MgMnZn4Se6 (P-6)

MgMnZn4Se6 was derived from MgSe (P63mc) by replacing 83.3% of the Mg by Ca in an ordered pattern, then replacing Ca by Mn, then replacing 80% of the Mn by Zn in an ordered pattern.

Method
Structure relaxed by r2SCAN in the program VASP. Also run on that structure: the hybrid HSE06 (VASP). Relaxed separately: PBEsol (Quantum ESPRESSO).

Computing times, on virtual CPUs of a shared Intel Xeon server
Method | k-points | One run
r2SCAN (VASP) | 6×5×5 | not given
PBEsol (Quantum ESPRESSO) | 6×5×5 | 4.2 min on 8 CPUs
HSE06 (VASP) | 4×3×3 | not given
PBEsol+DMFT (w2dynamics) | 6×6×6 | not given
One run is the wall time to compute the 12-atom cell from scratch, at fixed geometry with those k-points, plus any analysis of its bands, orbitals and charges, which differs between methods. DMFT's k-points and times are for primitive cells, which can have fewer atoms, and one run covers its bands and all the iterations of its loop.

A machine-learned potential finds that this structure, once disturbed, distorts and gains at least 93 meV per atom. The formation energy's elemental references include antiferromagnetic fcc Mn. The density of states is a broadened average over interpolated bands, and can be 20% or more from the value at the Fermi level itself. The spins were started parallel, and another order may lie lower.

Structure
data_MgMnZn4Se6
_symmetry_space_group_name_H-M 'P-6'
_symmetry_Int_Tables_number 174
_cell_length_a 7.401
_cell_length_b 7.401
_cell_length_c 5.867
_cell_angle_alpha 90
_cell_angle_beta 90
_cell_angle_gamma 120
loop_
_atom_site_label
_atom_site_fract_x
_atom_site_fract_y
_atom_site_fract_z
Zn1 0.002 0.6659 0.5
Mn1 0.6667 0.3333 0
Mg1 0 0 0
Zn2 0.3333 0.6667 0
Se1 0.0086 0.6643 0
Se2 0.6667 0.3333 0.5
Se3 0 0 0.5
Se4 0.3333 0.6667 0.5

Properties
Property | r2SCAN | HSE06 | PBEsol
Band gap (eV) | 0.29 | 1.06 | 0.00
Formation energy (eV/atom) | −0.798 | n/a | −0.543
Spin moment per atom (μB) | 0.42 | 0.42 | 0.41
Volume per atom (Å³) | 23.19 | n/a | 22.43
Density of states within 0.4 eV of E_F (states/eV per atom) | n/a | n/a | 0.06

The r2SCAN gap is so narrow that the bands may be crossed or inverted. Dynamical mean-field theory (PBEsol+DMFT in w2dynamics; U = 6 eV and J = 0.76 eV on Mn d; a static U of 3 eV on Se p) describes the paramagnet at 600 K. Such results depend on U and J, and a gap is typically 0.6 eV off. The paramagnet is an insulator, whose gap is set by a wide band with few states. It has a gap of about 0.6 eV and unscreened d moments of up to 4.8 μB.

Stability
At 0 K, the machine-learned potential SevenNet-0 finds it unstable, with imaginary vibration at the zone centre (down to 95i cm⁻¹).